Relaxed structures: Ta3W2Mo

One point defect at a time was put into Ta3W2Mo: Mo-on-Ta antisite (next to 2 Mo and 6 W); Ta-on-W antisite (site 2 of 3); W vacancy (site 3 of 3). The perfect cell has 36 atoms. Its lattice was held, and the atoms relaxed.

A neutral Mo-on-Ta antisite (next to 2 Mo and 6 W) in Ta3W2Mo (Cmmm), 36-atom cell, relaxed in r2SCAN:
36
Lattice="4.5694 0 -6.4387 -2.2847 -6.8231 -6.4387 -2.2847 6.8231 -6.4387" pbc="T T T"
Mo 0 0 -17.71
Mo 0.001 -2.248 -16.11
W -2.26 0 -16.11
Mo 0.001 2.248 -16.11
Ta -0.001 0 -14.486
W 2.285 -4.57 -12.861
W 0.001 -2.277 -12.882
W -2.305 0 -12.867
W 0.001 2.277 -12.882
W 2.285 4.57 -12.861
Ta -0.001 -4.541 -11.259
Ta -2.283 -2.282 -11.261
Ta 2.285 -2.281 -11.261
Ta -0.004 0 -11.265
Ta -2.283 2.282 -11.261
Ta 2.285 2.281 -11.261
Ta -0.001 4.541 -11.259
Mo -0.001 -2.266 -9.658
W -2.311 0 -9.675
W 2.285 0 -9.654
Mo -0.001 2.266 -9.658
Ta 0 -4.546 -8.055
Ta -2.286 -2.279 -8.057
Ta 2.286 -2.276 -8.052
Ta -0.001 0 -8.051
Ta -2.286 2.279 -8.057
Ta 2.286 2.276 -8.052
Ta 0 4.546 -8.055
W -0.001 -2.276 -6.438
W -2.286 0 -6.443
W 2.307 0 -6.424
W -0.001 2.276 -6.438
Ta 0.003 0 -4.828
Mo 0 -2.266 -3.214
Mo 0 2.266 -3.214
Ta 0.003 0 -1.619

A neutral Mo-on-Ta antisite (next to 2 Mo and 6 W) in Ta3W2Mo (Cmmm), 36-atom cell, relaxed in PBEsol:
36
Lattice="4.5393 0 -6.4063 -2.2697 -6.7826 -6.4063 -2.2697 6.7826 -6.4063" pbc="T T T"
Mo 0 0 -17.62
Mo 0 -2.238 -16.028
W -2.248 0 -16.028
Mo 0 2.238 -16.028
Ta -0.001 0 -14.416
W 2.27 -4.541 -12.798
W 0 -2.263 -12.816
W -2.288 0 -12.803
W 0 2.263 -12.816
W 2.27 4.541 -12.798
Ta 0 -4.516 -11.202
Ta -2.269 -2.267 -11.204
Ta 2.27 -2.268 -11.204
Ta -0.004 0 -11.208
Ta -2.269 2.267 -11.204
Ta 2.27 2.268 -11.204
Ta 0 4.516 -11.202
Mo -0.001 -2.254 -9.609
W -2.293 0 -9.625
W 2.27 0 -9.606
Mo -0.001 2.254 -9.609
Ta 0 -4.519 -8.015
Ta -2.271 -2.266 -8.016
Ta 2.271 -2.263 -8.012
Ta -0.001 0 -8.011
Ta -2.271 2.266 -8.016
Ta 2.271 2.263 -8.012
Ta 0 4.519 -8.015
W 0 -2.262 -6.406
W -2.271 0 -6.411
W 2.29 0 -6.393
W 0 2.262 -6.406
Ta 0.003 0 -4.802
Mo 0 -2.254 -3.198
Mo 0 2.254 -3.198
Ta 0.002 0 -1.609

A neutral Ta-on-W antisite (site 2 of 3) in Ta3W2Mo (Cmmm), 36-atom cell, relaxed in r2SCAN:
{"group": "C2/m", "cell": {"a": 13.664, "b": 13.646, "c": 7.895, "beta": 125.1}, "sites": [["Mo", "4h", 0, 0.166, 0.5], ["Mo", "8j", 0.1664, 0.3344, 0.8326], ["Ta", "2d", 0, 0.5, 0.5], ["Ta", "4i", 0.0829, 0, 0.417], ["Ta", "4i", 0.0846, 0.5, 0.9209], ["Ta", "4i", 0.2476, 0, 0.2468], ["Ta", "8j", 0.0837, 0.167, 0.9163], ["Ta", "8j", 0.0838, 0.3311, 0.416], ["Ta", "8j", 0.2495, 0.167, 0.7504], ["W", "2a", 0, 0, 0], ["W", "4g", 0, 0.333, 0], ["W", "4i", 0.166, 0.5, 0.3346], ["W", "4i", 0.1668, 0, 0.8327], ["W", "8j", 0.1666, 0.1668, 0.3333]]}

A neutral Ta-on-W antisite (site 2 of 3) in Ta3W2Mo (Cmmm), 36-atom cell, relaxed in PBEsol:
{"group": "C2/m", "cell": {"a": 13.593, "b": 13.565, "c": 7.851, "beta": 125.17}, "sites": [["Mo", "4h", 0, 0.1661, 0.5], ["Mo", "8j", 0.1666, 0.334, 0.8329], ["Ta", "2d", 0, 0.5, 0.5], ["Ta", "4i", 0.0829, 0, 0.417], ["Ta", "4i", 0.0845, 0.5, 0.9202], ["Ta", "4i", 0.2478, 0, 0.2472], ["Ta", "8j", 0.0837, 0.167, 0.9162], ["Ta", "8j", 0.0837, 0.3313, 0.4161], ["Ta", "8j", 0.2494, 0.167, 0.7505], ["W", "2a", 0, 0, 0], ["W", "4g", 0, 0.3331, 0], ["W", "4i", 0.1662, 0.5, 0.3341], ["W", "4i", 0.1667, 0, 0.8329], ["W", "8j", 0.1666, 0.1668, 0.3333]]}

A neutral W vacancy (site 3 of 3) in Ta3W2Mo (Cmmm), 36-atom cell, relaxed in r2SCAN:
35
Lattice="4.5694 0 -6.4387 -2.2847 -6.8231 -6.4387 -2.2847 6.8231 -6.4387" pbc="T T T"
Ta 0.005 0.003 -17.7
Mo 0 2.265 -16.097
Ta -0.005 0.003 -14.493
W 2.27 -4.546 -12.882
W 0.013 -2.266 -12.882
W -2.285 -0.013 -12.877
W 2.271 -0.01 -12.873
W 0.015 2.277 -12.872
W 2.272 4.557 -12.873
Ta -0.043 -4.545 -11.3
Ta -2.286 -2.323 -11.3
Ta 2.288 -2.282 -11.258
Ta -2.288 2.28 -11.254
Ta 2.33 2.279 -11.279
Ta -0.004 0 -11.246
Ta -0.002 4.544 -11.242
Mo -0.006 -2.273 -9.672
W 2.285 0.014 -9.658
Mo 0.001 2.266 -9.665
Mo 2.285 4.542 -9.658
W -2.277 0.006 -9.645
Mo -2.278 4.55 -9.644
Ta 0.003 -4.543 -8.062
Ta -2.282 -2.279 -8.074
Ta 2.281 -2.282 -8.058
Ta 0.002 0.046 -8.012
Ta -2.242 2.278 -8.016
Ta 2.239 2.279 -8.037
Ta 0.002 4.5 -8.016
W 0 -2.261 -6.439
W 2.299 -0.01 -6.443
Ta -0.002 0.046 -4.865
W 2.277 0.006 -3.233
Mo -0.001 2.266 -3.212
Ta 0.004 0 -1.631

A neutral W vacancy (site 3 of 3) in Ta3W2Mo (Cmmm), 36-atom cell, relaxed in PBEsol:
35
Lattice="4.5393 0 -6.4063 -2.2697 -6.7826 -6.4063 -2.2697 6.7826 -6.4063" pbc="T T T"
Ta 0.005 0.002 -17.61
Mo 0 2.253 -16.016
Ta -0.005 0.002 -14.421
W 2.256 -4.52 -12.817
W 0.012 -2.253 -12.817
W -2.27 -0.014 -12.813
W 2.257 -0.009 -12.809
W 0.014 2.263 -12.808
W 2.258 4.53 -12.808
Ta -0.043 -4.518 -11.24
Ta -2.271 -2.31 -11.241
Ta 2.273 -2.268 -11.201
Ta -0.004 0 -11.191
Ta -2.273 2.266 -11.198
Ta 2.314 2.266 -11.223
Ta -0.003 4.517 -11.186
Mo -0.006 -2.26 -9.622
W -2.262 0.004 -9.597
W 2.27 0.015 -9.609
Mo 0.002 2.255 -9.618
Mo -2.264 4.523 -9.596
Mo 2.27 4.513 -9.609
Ta 0.003 -4.516 -8.021
Ta -2.267 -2.266 -8.033
Ta 2.266 -2.268 -8.018
Ta 0.002 0.047 -7.973
Ta -2.227 2.265 -7.978
Ta 2.226 2.266 -7.996
Ta 0.001 4.472 -7.977
W 0 -2.246 -6.406
W 2.283 -0.009 -6.41
Ta -0.002 0.047 -4.839
W 2.262 0.004 -3.216
Mo -0.002 2.255 -3.195
Ta 0.004 0 -1.622
